Relaxed structures: In3GaPAs3

In In3GaPAs3, a fraction x of the As atoms was replaced by Sb. Every composition used one cell of 8 atoms with 3 of these sites, and the atoms and the lattice relaxed.

In3GaPAs3 (Pmm2), relaxed in LDA (GPAW):
{"group": "Pmm2", "cell": {"a": 4.147, "b": 8.309, "c": 5.868}, "sites": [["As", "1a", 0, 0, 0.2754], ["As", "2h", 0.5, 0.2423, 0.7405], ["Ga", "1c", 0.5, 0, 0.5055], ["In", "1d", 0.5, 0.5, 0.4874], ["In", "2g", 0, 0.2479, 0.0044], ["P", "1b", 0, 0.5, 0.2418]]}

In3GaPAs3 (Pmm2), relaxed in r2SCAN (VASP):
{"group": "Pmm2", "cell": {"a": 4.201, "b": 8.412, "c": 5.951}, "sites": [["As", "1a", 0, 0, 0.2781], ["As", "2h", 0.5, 0.2411, 0.7397], ["Ga", "1c", 0.5, 0, 0.5063], ["In", "1d", 0.5, 0.5, 0.4869], ["In", "2g", 0, 0.2471, 0.0042], ["P", "1b", 0, 0.5, 0.241]]}

In3GaPAs3 (Pmm2), relaxed in optB88-vdW (CP2K):
{"group": "Pmm2", "cell": {"a": 4.274, "b": 8.566, "c": 6.052}, "sites": [["As", "1a", 0, 0, 0.2766], ["As", "2h", 0.5, 0.2416, 0.7398], ["Ga", "1c", 0.5, 0, 0.5058], ["In", "1d", 0.5, 0.5, 0.4868], ["In", "2g", 0, 0.2481, 0.0048], ["P", "1b", 0, 0.5, 0.2415]]}

In3GaPSbAs2 (Pm), relaxed in PBEsol (VASP):
{"group": "Pm", "cell": {"a": 6.042, "b": 4.258, "c": 8.567, "beta": 90.14}, "sites": [["As", "1a", 0.2754, 0, 0.008], ["As", "1b", 0.7392, 0.5, 0.2425], ["Ga", "1b", 0.4976, 0.5, 0.0129], ["In", "1a", 0.0321, 0, 0.7506], ["In", "1a", 0.9959, 0, 0.2474], ["In", "1b", 0.4789, 0.5, 0.4882], ["P", "1a", 0.2414, 0, 0.492], ["Sb", "1b", 0.7395, 0.5, 0.7583]]}

In3GaPSbAs2 (Pm), relaxed in LDA (GPAW):
{"group": "Pm", "cell": {"a": 5.972, "b": 4.212, "c": 8.468, "beta": 90.1}, "sites": [["As", "1a", 0.2737, 0, 0.008], ["As", "1b", 0.7401, 0.5, 0.2432], ["Ga", "1b", 0.4978, 0.5, 0.012], ["In", "1a", 0.0313, 0, 0.7507], ["In", "1a", 0.9958, 0, 0.2479], ["In", "1b", 0.4794, 0.5, 0.4884], ["P", "1a", 0.2418, 0, 0.4922], ["Sb", "1b", 0.7401, 0.5, 0.7576]]}

In3GaPSbAs2 (Pm), relaxed in r2SCAN (VASP):
{"group": "Pm", "cell": {"a": 6.061, "b": 4.277, "c": 8.587, "beta": 90.14}, "sites": [["As", "1a", 0.2758, 0, 0.0082], ["As", "1b", 0.7391, 0.5, 0.2422], ["Ga", "1b", 0.4978, 0.5, 0.013], ["In", "1a", 0.0314, 0, 0.751], ["In", "1a", 0.9954, 0, 0.2471], ["In", "1b", 0.479, 0.5, 0.4881], ["P", "1a", 0.2413, 0, 0.4919], ["Sb", "1b", 0.74, 0.5, 0.7585]]}

In3GaPSbAs2 (Pm), relaxed in optB88-vdW (CP2K):
{"group": "Pm", "cell": {"a": 6.163, "b": 4.348, "c": 8.74, "beta": 90.11}, "sites": [["As", "1a", 0.2756, 0, 0.0089], ["As", "1b", 0.739, 0.5, 0.2424], ["Ga", "1b", 0.4999, 0.5, 0.0113], ["In", "1a", 0.0316, 0, 0.7518], ["In", "1a", 0.9955, 0, 0.2486], ["In", "1b", 0.4775, 0.5, 0.4875], ["P", "1a", 0.2406, 0, 0.4928], ["Sb", "1b", 0.7402, 0.5, 0.7567]]}

In3GaPSb2As (Pmm2), relaxed in r2SCAN (VASP):
{"group": "Pmm2", "cell": {"a": 4.349, "b": 8.759, "c": 6.194}, "sites": [["As", "1a", 0, 0, 0.2743], ["Ga", "1c", 0.5, 0, 0.4899], ["In", "1d", 0.5, 0.5, 0.4708], ["In", "2g", 0, 0.2488, 0.0221], ["P", "1b", 0, 0.5, 0.2416], ["Sb", "2h", 0.5, 0.2427, 0.7396]]}

In3GaPSb3 (Pmm2), relaxed in PBEsol (VASP):
{"group": "Pmm2", "cell": {"a": 4.418, "b": 8.865, "c": 6.261}, "sites": [["Ga", "1c", 0.5, 0, 0.5125], ["In", "1d", 0.5, 0.5, 0.4638], ["In", "2g", 0, 0.2615, 0.0131], ["P", "1b", 0, 0.5, 0.2433], ["Sb", "1a", 0, 0, 0.2732], ["Sb", "2h", 0.5, 0.2497, 0.7404]]}

In3GaPSb3 (Pmm2), relaxed in LDA (GPAW):
{"group": "Pmm2", "cell": {"a": 4.361, "b": 8.75, "c": 6.179}, "sites": [["Ga", "1c", 0.5, 0, 0.5121], ["In", "1d", 0.5, 0.5, 0.4647], ["In", "2g", 0, 0.2611, 0.0128], ["P", "1b", 0, 0.5, 0.2435], ["Sb", "1a", 0, 0, 0.2725], ["Sb", "2h", 0.5, 0.2498, 0.7408]]}

In3GaPSb3 (Pmm2), relaxed in r2SCAN (VASP):
{"group": "Pmm2", "cell": {"a": 4.441, "b": 8.893, "c": 6.29}, "sites": [["Ga", "1c", 0.5, 0, 0.5123], ["In", "1d", 0.5, 0.5, 0.4642], ["In", "2g", 0, 0.2612, 0.0125], ["P", "1b", 0, 0.5, 0.243], ["Sb", "1a", 0, 0, 0.2741], ["Sb", "2h", 0.5, 0.2494, 0.7407]]}

In3GaPSb3 (Pmm2), relaxed in optB88-vdW (CP2K):
{"group": "Pmm2", "cell": {"a": 4.514, "b": 9.05, "c": 6.389}, "sites": [["Ga", "1c", 0.5, 0, 0.5112], ["In", "1d", 0.5, 0.5, 0.4651], ["In", "2g", 0, 0.2622, 0.0129], ["P", "1b", 0, 0.5, 0.244], ["Sb", "1a", 0, 0, 0.2723], ["Sb", "2h", 0.5, 0.2494, 0.7408]]}
